Computed properties of IrAg2In3 (P2/m)

IrAg2In3 was built from NiAg2Cu3 (P2/m; itself made from Cu by substitution) by replacing Ni by Ir, then replacing Cu by In.

Method
r2SCAN: meta-GGA DFT (our DFT code), gave the structure
HSE06: hybrid DFT (our DFT code), relaxed for itself
PBEsol: plane-wave DFT (our DFT code), relaxed for itself

Computing times, on virtual CPUs of a shared AMD EPYC server
Method | k-points | One run
r2SCAN (our DFT code) | 8×12×5 | 81 s on 1 CPU
r2SCAN (VASP) | 8×12×5 | not given
PBEsol (our DFT code) | 8×12×5 | 52 s on 1 CPU
LAK (VASP) | 8×12×5 | not given
SCAN+rVV10 (VASP) | 8×12×5 | not given
HSE12s (our DFT code) | 7×10×4 | 75 s on 4 CPUs
HSE06 (our DFT code) | 7×10×4 | 65 s on 4 CPUs
RPA@r2SCAN (VASP) | n/a | not given
One run is the wall time to compute the 6-atom cell from scratch, at fixed geometry with those k-points, plus any analysis of its bands, orbitals and charges, which differs between methods. The RPA's time for a cell covers about twenty starts of its program, on the primitive cell and several k-meshes, which count as one run.

A machine-learned potential finds that this structure, once disturbed, distorts and gains at least 78 meV per atom. HSE06 tends to make a metal's bands too wide and its moments too large, so a GGA is often nearer to measurement. The density of states is a broadened average over interpolated bands, and can be 20% or more from the value at the Fermi level itself.

Structure
The crystal is monoclinic (P2/m). Its primitive cell in fractional coordinates:
a, b, c = 4.784, 3.094, 7.744 Å; α, β, γ = 90°, 93.18°, 90°
Ir 0 0 0
In 0.7017 0 0.6679
In 0.5 0.5 0
In 0.2983 0 0.3321
Ag 0.1882 0.5 0.6742
Ag 0.8118 0.5 0.3258

Stability
At 0 K, r2SCAN finds no imaginary vibration at the zone centre. In r2SCAN it is unstable against its elements. The RPA's numerical error is about 5 meV per atom in a crystal with a clear gap and 15 in one without, or at times three times that, so it doesn't resolve smaller differences. In RPA@r2SCAN (VASP), at the r2SCAN geometry, this crystal's formation energy from the elements is 0.042 eV/atom.

Properties
Formation energy (eV/atom): r2SCAN gives 0.059, HSE06 gives 0.034, PBEsol gives 0.072
Volume per atom (Å³): r2SCAN gives 19.07, HSE06 gives 19.18, PBEsol gives 18.56
Bulk modulus (GPa): HSE06 gives 92, PBEsol gives 106
Density of states at E_F (states/eV per atom): r2SCAN gives 0.39, HSE06 gives 0.31, PBEsol gives 0.41
Shear modulus (GPa): PBEsol gives 24

It has no band gap in r2SCAN. It has none in HSE12s or HSE06 either. Local-orbital vdW-DF2 in the program SIESTA has no result, as its relaxation didn't settle in 14 steps. The machine-learned potential SevenNet-l3i5 has no result, as it relaxes the crystal to another structure.